Trigonal Ge3SbO4F3 from first principles

This crystal was derived from Ge3PO4F3 (R3) by replacing P by Sb.

We optimised the atoms and lattice with plane-wave r2SCAN+rVV10 in VASP, keeping the symmetry. We then ran the hybrid HSE06 (VASP) and LDA (GPAW) on the result. For comparison we relaxed it with rev-vdW-DF2 (VASP).

Computing times, on virtual CPUs of a shared AMD EPYC server
Method | k-points | One run
r2SCAN+rVV10 (VASP) | 6×6×6 | not given
rev-vdW-DF2 (VASP) | 6×6×6 | not given
LDA (GPAW) | 6×6×6 | 6.3 min on 4 CPUs
r2SCAN (VASP) | 6×6×6 | not given
HSE06 (VASP) | 4×4×4 | not given
One run is the wall time to compute the 11-atom cell from scratch, at fixed geometry with those k-points, plus any analysis of its bands, orbitals and charges, which differs between methods. Semilocal runs correct the energies, forces and stresses of HSE06 (VASP) for a coarse k-mesh, and a single run's time leaves them out.

The cell's proportions changed by 24% as it relaxed. A machine-learned potential finds that this structure, once disturbed, distorts and gains at least 39 meV per atom. Spin-orbit coupling is left out of the properties listed below, though the crystal holds Sb. The HSE06 k-mesh is coarse, which can put its gap about 0.05 eV off.

{"space_group": "R3 (No. 146, hexagonal axes)", "abc_angstrom": [12.339, 12.339, 3.927], "angles": [90, 90, 120], "sites": [["O", "3a", 0, 0, 0.5481], ["O", "9b", 0.1784, 0.1021, 0.0566], ["F", "9b", 0.0764, 0.4544, 0.3024], ["Sb", "3a", 0, 0, 0.0504], ["Ge", "9b", 0.5214, 0.053, 0.0102]]}

Ge has 2 F at 1.95 to 2.04 and 1 O at 1.86 Å; Sb has 5 O at 1.91 to 1.97 Å.

Band gap (eV): r2SCAN+rVV10 gives 2.88, HSE06 gives 3.71, rev-vdW-DF2 gives 2.27, LDA gives 2.34
Formation energy (eV/atom): r2SCAN+rVV10 gives −1.651, rev-vdW-DF2 gives −1.625
Volume per atom (Å³): r2SCAN+rVV10 gives 15.69, rev-vdW-DF2 gives 16.42
Harmonic-mean electron mass (m_e): r2SCAN+rVV10 gives 2.719
Harmonic-mean hole mass (m_e): r2SCAN+rVV10 gives 2.02

In r2SCAN+rVV10 the gap is indirect; the valence edge is mainly O p and Ge s; the conduction edge is mainly O p and Sb s.